Computed properties of Sc4VN5 (R-3m)

The starting structure is that of ScN (Fm-3m), with 1/5 of the Sc replaced by V in one ordered arrangement.

Method
PBEsol: plane-wave DFT (VASP), gave the structure
MACE-MPA-0: machine-learned potential, relaxed for itself

Computing times, on virtual CPUs of a shared server
Method | k-points | One run
PBEsol (VASP) | 12×12×12 | 2.5 min on 6 CPUs
MACE-MPA-0 | n/a | under 1 s on 1 CPU
One run is the wall time to compute the 10-atom cell from scratch, at fixed geometry with those k-points, plus any analysis of its bands, orbitals and charges, which differs between methods.

The density of states is a broadened average over interpolated bands, and can be 20% or more from the value at the Fermi level itself. The k-mesh alone can make changes of about 3% in the density of states, so its trend here is hardly resolved.

Structure
The crystal is trigonal, R-3m (No. 166, hexagonal axes), with a = 3.097 Å, c = 37.937 Å. Its sites are N 3a (0, 0, 0), 6c (0, 0, 0.4021), 6c (0, 0, 0.1960); Sc 6c (0, 0, 0.2990), 6c (0, 0, 0.1028); V 3b (0, 0, 1/2).

Properties
Property | PBEsol | MACE-MPA-0
Formation energy (eV/atom) | −1.910 | −1.771
Volume per atom (Å³) | 10.51 | 10.81
Bulk modulus (GPa) | n/a | 213
Density of states at E_F (states/eV per atom) | 0.19 | n/a

It has no band gap in PBEsol, and the states at the Fermi level are mainly V d.

Stability
At 0 K, MACE-MPA-0 finds it unstable, with imaginary vibration in a supercell of 40 atoms (down to 60i cm⁻¹).